Relaxed structures: ScAlCO

In ScAlCO, every Al atom was replaced by Ga or In. Each began in the structure of ScAlCO, and the atoms and the lattice relaxed within its symmetry.

ScAlCO (R-3m), relaxed in LDA (VASP):
{"group": "R-3m", "cell": {"a": 3.241, "c": 29.724}, "sites": [["Al", "6c", 0, 0, 0.2387], ["C", "6c", 0, 0, 0.1187], ["O", "6c", 0, 0, 0.3003], ["Sc", "3a", 0, 0, 0], ["Sc", "3b", 0, 0, 0.5]]}

ScGaCO (R-3m), relaxed in PBEsol (Quantum ESPRESSO):
{"group": "R-3m", "cell": {"a": 3.277, "c": 30.434}, "sites": [["C", "6c", 0, 0, 0.1204], ["Ga", "6c", 0, 0, 0.2368], ["O", "6c", 0, 0, 0.3009], ["Sc", "3a", 0, 0, 0], ["Sc", "3b", 0, 0, 0.5]]}

ScGaCO (R-3m), relaxed in LDA (VASP):
{"group": "R-3m", "cell": {"a": 3.255, "c": 30.13}, "sites": [["C", "6c", 0, 0, 0.1202], ["Ga", "6c", 0, 0, 0.2366], ["O", "6c", 0, 0, 0.3008], ["Sc", "3a", 0, 0, 0], ["Sc", "3b", 0, 0, 0.5]]}

ScInCO (R-3m), relaxed in PBEsol (Quantum ESPRESSO):
{"group": "R-3m", "cell": {"a": 3.409, "c": 32.68}, "sites": [["C", "6c", 0, 0, 0.1261], ["In", "6c", 0, 0, 0.2377], ["O", "6c", 0, 0, 0.3044], ["Sc", "3a", 0, 0, 0], ["Sc", "3b", 0, 0, 0.5]]}

ScInCO (R-3m), relaxed in LDA (VASP):
{"group": "R-3m", "cell": {"a": 3.387, "c": 32.33}, "sites": [["C", "6c", 0, 0, 0.1259], ["In", "6c", 0, 0, 0.2376], ["O", "6c", 0, 0, 0.3043], ["Sc", "3a", 0, 0, 0], ["Sc", "3b", 0, 0, 0.5]]}

ScGaCO (R-3m), held on the lattice of ScAlCO, relaxed in r2SCAN (VASP):
{"group": "R-3m", "cell": {"a": 3.274, "c": 30.119}, "sites": [["C", "6c", 0, 0, 0.1198], ["Ga", "6c", 0, 0, 0.237], ["O", "6c", 0, 0, 0.3008], ["Sc", "3a", 0, 0, 0], ["Sc", "3b", 0, 0, 0.5]]}

ScGaCO (R-3m), held on the lattice of ScAlCO, relaxed in PBEsol (Quantum ESPRESSO):
{"group": "R-3m", "cell": {"a": 3.261, "c": 29.908}, "sites": [["C", "6c", 0, 0, 0.1203], ["Ga", "6c", 0, 0, 0.2368], ["O", "6c", 0, 0, 0.3011], ["Sc", "3a", 0, 0, 0], ["Sc", "3b", 0, 0, 0.5]]}

ScGaCO (R-3m), held on the lattice of ScAlCO, relaxed in LDA (VASP):
{"group": "R-3m", "cell": {"a": 3.241, "c": 29.724}, "sites": [["C", "6c", 0, 0, 0.1201], ["Ga", "6c", 0, 0, 0.2366], ["O", "6c", 0, 0, 0.3009], ["Sc", "3a", 0, 0, 0], ["Sc", "3b", 0, 0, 0.5]]}
